Computed properties of CdMg2CoO4 (Pm)

This crystal was built from CdZn3O4 (Pm; itself made from ZnO by substitution) by replacing 66.7% of the Zn by Mg in an ordered pattern, then replacing Zn by Co.

How was it computed?
Structure relaxed by PBEsol in the program VASP. Also run on that structure: r2SCAN (VASP). Relaxed separately: the machine-learned potential PET-OMat-S.

Computing times, on virtual CPUs of a shared server
Method | k-points | Work | Runs | Total CPU time
PBEsol (VASP) | 7×12×7 | 3 cells of 8 atoms, relaxed | 26 | 2.3 h
r2SCAN (VASP) | 7×12×7 | 3 cells of 8 atoms, fixed geometry | 4 | 4.9 h
PET-OMat-S | n/a | 3 cells of 8 atoms, relaxed, some with phonons and elastic constants | 197 | 2 min
This crystal was computed as one of a series. A total includes any relaxation, mostly from another method's geometry, and further runs for band edges, spin states, other properties or references, whose cells and meshes can differ.

The spins were started parallel, and another order may lie lower.

Where are the atoms?
The crystal is monoclinic (Pm). Its primitive cell in extended XYZ format, in Å:
8
Lattice="0 -0.0539 5.3044 3.3156 0 0 0 5.8098 -0.017" pbc="T T T"
O 1.658 5.002 0.681
O 1.658 0.954 3.324
O 0 1.787 0.716
O 0 3.821 3.067
Mg 1.658 4.848 2.624
Mg 1.658 0.995 0.024
Co 0 1.879 2.671
Cd 0 3.767 5.278

What does the calculation predict?
Band gap (eV): PBEsol gives 0.00, r2SCAN gives 0.23
Formation energy (eV/atom): PBEsol gives −1.716
Spin moment per atom (μB): PBEsol gives 0.38, r2SCAN gives 0.38
Volume per atom (Å³): PBEsol gives 12.77, PET-OMat-S gives 13.36
Bulk modulus (GPa): PET-OMat-S gives 109

It has no band gap in PBEsol, and the states at the Fermi level are mainly Co d.

What is known of its stability?
At 0 K, PET-OMat-S finds no imaginary vibration in a supercell of 32 atoms.